Relaxed structures: CdZnSe2

In CdZnSe2, a fraction x of the Cd atoms was replaced by Mg. Every composition used one cell of 16 atoms with 4 of these sites, and the atoms and the lattice relaxed.

MgCdZn2Se4 (Pm), relaxed in PBE (VASP):
{"group": "Pm", "cell": {"a": 6.877, "b": 4.177, "c": 7.221, "beta": 90.02}, "sites": [["Cd", "1a", 0.0041, 0, 0.6684], ["Mg", "1b", 0.0014, 0.5, 0.1648], ["Se", "1a", 0.3932, 0, 0.6672], ["Se", "1a", 0.8626, 0, 0.009], ["Se", "1b", 0.3811, 0.5, 0.1657], ["Se", "1b", 0.8603, 0.5, 0.4914], ["Zn", "1a", 0.5008, 0, 0.0023], ["Zn", "1b", 0.4999, 0.5, 0.4979]]}
